Relaxed structures: Ga3AlO6

In Ga3AlO6, every Ga atom was replaced by Y, In or Bi. Each began in the structure of Ga3AlO6, and the atoms and the lattice relaxed within its symmetry.

In3AlO6 (Cm), held on the lattice of Ga3AlO6, relaxed in PBEsol:
{"group": "Cm", "cell": {"a": 12.148, "b": 3.005, "c": 5.773, "beta": 103.97}, "sites": [["Al", "2a", 0.3329, 0, 0.6869], ["In", "2a", 0.0653, 0, 0.7207], ["In", "2a", 0.168, 0.5, 0.2732], ["In", "2a", 0.4101, 0.5, 0.1749], ["O", "2a", 0.0099, 0.5, 0.3603], ["O", "2a", 0.1849, 0, 0.5376], ["O", "2a", 0.185, 0, 0.0509], ["O", "2a", 0.3092, 0.5, 0.8581], ["O", "2a", 0.3513, 0.5, 0.4805], ["O", "2a", 0.4834, 0, 0.8569]]}
